Pb4HfNbTi2O12 (Amm2)

This crystal was modelled from Pb2HfTiO6 (Pmm2; itself made from BaTiO3 by substitution) by replacing 50% of the Hf by Nb in an ordered pattern.

Method
We optimised the atoms and lattice with plane-wave PBEsol, keeping the symmetry. For comparison we relaxed it with the machine-learned potential SevenNet-0.

Computing times, on virtual CPUs of a shared Intel Xeon (Granite Rapids) server
Method | k-points | One run
PBEsol | 5×5×4 | 3.7 min on 1 CPU
r2SCAN | 5×5×4 | 2 min on 1 CPU
SevenNet-0 | n/a | under 1 s on 1 CPU
One run is the wall time to compute the 20-atom cell from scratch, at fixed geometry with those k-points, plus any analysis of its bands, orbitals and charges, which differs between methods.

The density of states is a broadened average over interpolated bands, and can be 20% or more from the value at the Fermi level itself. The orbitals' densities at the program's own Fermi level add up to more than the PBEsol density of states. Two such values in three are over 10% too low, and some by half.

Structure
data_Pb4HfNbTi2O12
_symmetry_space_group_name_H-M 'Amm2'
_symmetry_Int_Tables_number 38
_cell_length_a 7.974
_cell_length_b 8.014
_cell_length_c 8.209
_cell_angle_alpha 90
_cell_angle_beta 90
_cell_angle_gamma 90
loop_
_atom_site_label
_atom_site_fract_x
_atom_site_fract_y
_atom_site_fract_z
O1 0 0.2491 0.0179
O2 0.2475 0 0.519
O3 0.2424 0 0.0115
O4 0 0 0.7716
O5 0 0 0.2741
O6 0.5 0.2535 0.0133
O7 0.5 0 0.7725
O8 0.5 0 0.2859
Ti1 0 0 0.5518
Ti2 0 0 0.0526
Nb1 0.5 0 0.5435
Hf1 0.5 0 0.0463
Pb1 0.2351 0.2503 0.3246

Properties
Formation energy (eV/atom): PBEsol gives −2.341, SevenNet-0 gives −2.323
Volume per atom (Å³): PBEsol gives 13.12, SevenNet-0 gives 13.73
Bulk modulus (GPa): SevenNet-0 gives 101
Density of states within 0.4 eV of E_F (states/eV per atom): PBEsol gives 0.20

It has no band gap in PBEsol, and the states at the Fermi level are mainly Ti d and Nb d.

Stability
At 0 K, SevenNet-0 finds no imaginary vibration in a supercell of 80 atoms. Its PBEsol energy of mixing from Pb2HfTiO6 and Pb2NbTiO6 in the Pmm2 structure is +8 meV/atom.